Relaxed structures: HfTi3O8

In HfTi3O8, one Ti atom in 9 (site 1 of 2) was replaced by V, Nb or In. All runs used one cell of 36 atoms, in which the atoms and the lattice relaxed.

V substituting for Ti (site 1 of 2) in HfTi3O8 (C222), 1 in 9, spin-polarized, relaxed in PBEsol:
36
Lattice="-5.3613 0 5.3689 2.7285 -4.9172 5.4166 2.7285 4.9172 5.4166" pbc="T T T"
Hf -2.672 -0.006 2.689
Ti 1.361 -2.472 4.075
O 1.331 -0.491 4.105
O -1.265 0.499 4.075
O 2.72 -2.866 5.405
O 0.026 -2.065 5.391
Ti 0.03 0.01 5.394
O 0.041 2.051 5.397
O -1.288 -0.49 6.658
O -4.063 0.499 6.679
O 1.345 0.473 6.709
Ti 1.4 2.446 6.727
O 1.43 4.426 6.698
Ti -1.265 -2.491 6.752
O 0.056 -2.818 8.093
O -2.653 -2.1 8.068
O 2.745 -2.053 8.109
Hf -2.657 -0.006 8.066
Hf 2.745 0.002 8.109
O -2.656 2.099 8.079
O 2.745 2.098 8.109
O 0.053 2.817 8.103
Ti -1.335 2.427 9.419
Ti 1.404 -2.457 9.523
O -1.266 0.467 9.457
O 4.145 0.473 9.51
O -1.312 4.427 9.513
O 1.335 -0.429 9.55
Ti -2.63 -4.908 10.777
O 0.064 -2.115 10.794
V 0.064 0.113 10.794
O 0.064 1.968 10.794
O -2.626 2.852 10.781
O -1.206 -0.429 12.038
Ti -1.275 -2.457 12.064
O 1.395 0.467 12.131

Nb substituting for Ti (site 1 of 2) in HfTi3O8 (C222), 1 in 9, spin-polarized, relaxed in PBEsol:
36
Lattice="-5.4317 0 5.4369 2.7168 -4.9186 5.4378 2.7168 4.9186 5.4378" pbc="T T T"
Hf -2.694 -0.003 2.731
Ti 1.359 -2.456 4.098
O 1.325 -0.469 4.129
O -1.313 0.462 4.135
O 2.708 -2.877 5.434
O 0.006 -2.036 5.443
Ti 0.027 -0.008 5.45
O 0.009 2.042 5.441
O 2.711 2.882 5.432
O -4.118 0.462 6.74
O 1.392 4.449 6.746
Ti -1.319 -2.408 6.801
O -1.31 -0.461 6.763
O 1.328 0.469 6.753
Ti 1.359 2.463 6.777
Hf -2.738 -0.003 8.144
O 0.008 -2.824 8.157
O -2.711 -2.088 8.158
O 2.717 -2.103 8.157
Hf 2.717 0.006 8.157
O -2.722 2.094 8.155
O 2.717 2.09 8.157
O -0.003 2.83 8.154
Ti 1.396 -2.515 9.54
Ti -1.396 2.511 9.511
O -1.404 4.458 9.55
O 1.334 -0.484 9.559
O -1.333 0.482 9.552
O 4.106 0.469 9.56
O 0.001 -2.047 10.875
Nb 0.001 0.012 10.875
Ti 5.407 -0.008 10.864
O 0.001 2.047 10.875
Ti -1.394 -2.515 12.21
O -1.331 -0.484 12.191
O 1.335 0.482 12.198

In substituting for Ti (site 1 of 2) in HfTi3O8 (C222), 1 in 9, spin-polarized, relaxed in PBEsol:
36
Lattice="-5.4562 0 5.4144 2.7176 -5.0023 5.4038 2.7176 5.0023 5.4038" pbc="T T T"
Hf -2.71 0.016 2.73
Ti 1.369 -2.486 4.065
O 1.338 -0.505 4.112
O -1.251 0.448 4.08
Ti 0.023 -0.024 5.427
O -0.001 2.064 5.448
O 2.669 2.948 5.359
O 0.041 -2.054 5.452
Ti -1.383 -2.442 6.723
O -1.314 -0.455 6.729
O -4.213 0.448 6.741
O 1.325 0.512 6.715
Ti 1.342 2.517 6.746
O 1.373 4.497 6.699
O -2.74 2.16 8.022
O 2.714 -2.212 8.108
O -2.724 -2.086 8.134
Hf -2.753 0.016 8.092
Hf 2.714 -0.011 8.108
O 2.714 2.102 8.108
O -0.022 2.916 8.092
O -0.006 -2.842 8.204
Ti 1.425 -2.565 9.466
O 1.4 -0.633 9.479
O 4.104 0.512 9.5
O -1.429 0.637 9.465
Ti -1.363 2.56 9.503
O -1.432 4.547 9.497
O -2.744 -2.939 10.777
O -0.014 -2.367 10.815
In -0.014 -0.007 10.815
Ti 5.405 -0.024 10.788
O -0.014 2.316 10.815
Ti -1.453 -2.565 12.164
O -1.428 -0.633 12.15
O 1.401 0.637 12.164
